Relaxed structures: Ti2NbMo5

One point defect at a time was put into Ti2NbMo5: Mo-on-Nb antisite; Nb-on-Mo antisite (next to 8 Mo); Mo vacancy (next to 2 Mo, 2 Nb and 4 Ti). The perfect cell has 32 atoms. Its lattice was held, and the atoms relaxed.

Ti2NbMo5 (I4/mmm), relaxed in r2SCAN+D3(BJ)-ATM:
{"group": "I4/mmm", "cell": {"a": 6.31, "c": 6.321}, "sites": [["Mo", "2b", 0, 0, 0.5], ["Mo", "8f", 0.25, 0.25, 0.25], ["Nb", "2a", 0, 0, 0], ["Ti", "4c", 0, 0.5, 0]]}

A neutral Mo-on-Nb antisite in Ti2NbMo5 (I4/mmm), 32-atom cell, relaxed in r2SCAN:
{"group": "I4/mmm", "cell": {"a": 8.948, "c": 12.676}, "sites": [["Mo", "2a", 0, 0, 0], ["Mo", "4c", 0, 0.5, 0], ["Mo", "4e", 0, 0, 0.2496], ["Mo", "16n", 0, 0.2478, 0.1237], ["Mo", "16n", 0, 0.2506, 0.3746], ["Nb", "2b", 0, 0, 0.5], ["Nb", "4d", 0, 0.5, 0.25], ["Ti", "8f", 0.25, 0.25, 0.25], ["Ti", "8h", 0.2498, 0.2498, 0]]}

A neutral Mo-on-Nb antisite in Ti2NbMo5 (I4/mmm), 32-atom cell, relaxed in PBEsol:
{"group": "I4/mmm", "cell": {"a": 8.881, "c": 12.577}, "sites": [["Mo", "2a", 0, 0, 0], ["Mo", "4c", 0, 0.5, 0], ["Mo", "4e", 0, 0, 0.2495], ["Mo", "16n", 0, 0.2481, 0.1238], ["Mo", "16n", 0, 0.2504, 0.3746], ["Nb", "2b", 0, 0, 0.5], ["Nb", "4d", 0, 0.5, 0.25], ["Ti", "8f", 0.25, 0.25, 0.25], ["Ti", "8h", 0.2496, 0.2496, 0]]}

A neutral Mo-on-Nb antisite in Ti2NbMo5 (I4/mmm), 32-atom cell, relaxed in r2SCAN+D3(BJ)-ATM:
{"group": "I4/mmm", "cell": {"a": 8.923, "c": 12.641}, "sites": [["Mo", "2a", 0, 0, 0], ["Mo", "4c", 0, 0.5, 0], ["Mo", "4e", 0, 0, 0.2496], ["Mo", "16n", 0, 0.2479, 0.1237], ["Mo", "16n", 0, 0.2505, 0.3746], ["Nb", "2b", 0, 0, 0.5], ["Nb", "4d", 0, 0.5, 0.25], ["Ti", "8f", 0.25, 0.25, 0.25], ["Ti", "8h", 0.2497, 0.2497, 0]]}

A neutral Nb-on-Mo antisite (next to 8 Mo) in Ti2NbMo5 (I4/mmm), 32-atom cell, relaxed in r2SCAN:
{"group": "I4/mmm", "cell": {"a": 8.948, "c": 12.676}, "sites": [["Mo", "2a", 0, 0, 0], ["Mo", "4d", 0, 0.5, 0.25], ["Mo", "16n", 0, 0.2491, 0.1245], ["Mo", "16n", 0, 0.2528, 0.3735], ["Nb", "2b", 0, 0, 0.5], ["Nb", "4c", 0, 0.5, 0], ["Nb", "4e", 0, 0, 0.25], ["Ti", "8f", 0.25, 0.25, 0.25], ["Ti", "8h", 0.25, 0.25, 0]]}

A neutral Nb-on-Mo antisite (next to 8 Mo) in Ti2NbMo5 (I4/mmm), 32-atom cell, relaxed in PBEsol:
{"group": "I4/mmm", "cell": {"a": 8.881, "c": 12.577}, "sites": [["Mo", "2a", 0, 0, 0], ["Mo", "4d", 0, 0.5, 0.25], ["Mo", "16n", 0, 0.2493, 0.1246], ["Mo", "16n", 0, 0.2524, 0.3737], ["Nb", "2b", 0, 0, 0.5], ["Nb", "4c", 0, 0.5, 0], ["Nb", "4e", 0, 0, 0.2498], ["Ti", "8f", 0.25, 0.25, 0.25], ["Ti", "8h", 0.2498, 0.2498, 0]]}

A neutral Nb-on-Mo antisite (next to 8 Mo) in Ti2NbMo5 (I4/mmm), 32-atom cell, relaxed in r2SCAN+D3(BJ)-ATM:
{"group": "I4/mmm", "cell": {"a": 8.923, "c": 12.641}, "sites": [["Mo", "2a", 0, 0, 0], ["Mo", "4d", 0, 0.5, 0.25], ["Mo", "16n", 0, 0.2491, 0.1245], ["Mo", "16n", 0, 0.2527, 0.3736], ["Nb", "2b", 0, 0, 0.5], ["Nb", "4c", 0, 0.5, 0], ["Nb", "4e", 0, 0, 0.25], ["Ti", "8f", 0.25, 0.25, 0.25], ["Ti", "8h", 0.25, 0.25, 0]]}

A neutral Mo vacancy (next to 2 Mo, 2 Nb and 4 Ti) in Ti2NbMo5 (I4/mmm), 32-atom cell, relaxed in r2SCAN:
{"group": "C2/m", "cell": {"a": 15.516, "b": 8.948, "c": 8.948, "beta": 125.22}, "sites": [["Mo", "2b", 0, 0.5, 0], ["Mo", "2c", 0, 0, 0.5], ["Mo", "2d", 0, 0.5, 0.5], ["Mo", "4e", 0.25, 0.25, 0], ["Mo", "4f", 0.25, 0.25, 0.5], ["Mo", "4i", 0.125, 0, 0.8741], ["Mo", "4i", 0.1267, 0.5, 0.3745], ["Mo", "4i", 0.2493, 0.5, 0.75], ["Mo", "4i", 0.2493, 0.5, 0.2498], ["Mo", "8j", 0.0005, 0.2511, 0.7483], ["Nb", "4i", 0.1212, 0, 0.3663], ["Nb", "4i", 0.1253, 0.5, 0.8768], ["Ti", "8j", 0.1228, 0.2452, 0.1214], ["Ti", "8j", 0.126, 0.2489, 0.6249]]}

A neutral Mo vacancy (next to 2 Mo, 2 Nb and 4 Ti) in Ti2NbMo5 (I4/mmm), 32-atom cell, relaxed in PBEsol:
{"group": "C2/m", "cell": {"a": 15.396, "b": 8.881, "c": 8.881, "beta": 125.23}, "sites": [["Mo", "2b", 0, 0.5, 0], ["Mo", "2c", 0, 0, 0.5], ["Mo", "2d", 0, 0.5, 0.5], ["Mo", "4e", 0.25, 0.25, 0], ["Mo", "4f", 0.25, 0.25, 0.5], ["Mo", "4i", 0.1248, 0, 0.8745], ["Mo", "4i", 0.1265, 0.5, 0.3745], ["Mo", "4i", 0.2492, 0.5, 0.7498], ["Mo", "4i", 0.2494, 0.5, 0.2499], ["Mo", "8j", 0.0004, 0.2511, 0.7482], ["Nb", "4i", 0.1214, 0, 0.3663], ["Nb", "4i", 0.1254, 0.5, 0.8769], ["Ti", "8j", 0.1226, 0.245, 0.1214], ["Ti", "8j", 0.1259, 0.2488, 0.625]]}

A neutral Mo vacancy (next to 2 Mo, 2 Nb and 4 Ti) in Ti2NbMo5 (I4/mmm), 32-atom cell, relaxed in r2SCAN+D3(BJ)-ATM:
{"group": "C2/m", "cell": {"a": 15.473, "b": 8.923, "c": 8.923, "beta": 125.22}, "sites": [["Mo", "2b", 0, 0.5, 0], ["Mo", "2c", 0, 0, 0.5], ["Mo", "2d", 0, 0.5, 0.5], ["Mo", "4e", 0.25, 0.25, 0], ["Mo", "4f", 0.25, 0.25, 0.5], ["Mo", "4i", 0.1248, 0, 0.8742], ["Mo", "4i", 0.1267, 0.5, 0.3744], ["Mo", "4i", 0.2494, 0.5, 0.2498], ["Mo", "4i", 0.2494, 0.5, 0.7502], ["Mo", "8j", 0.0005, 0.251, 0.7484], ["Nb", "4i", 0.1211, 0, 0.3659], ["Nb", "4i", 0.1254, 0.5, 0.8768], ["Ti", "8j", 0.1227, 0.2451, 0.1213], ["Ti", "8j", 0.1259, 0.2489, 0.6248]]}
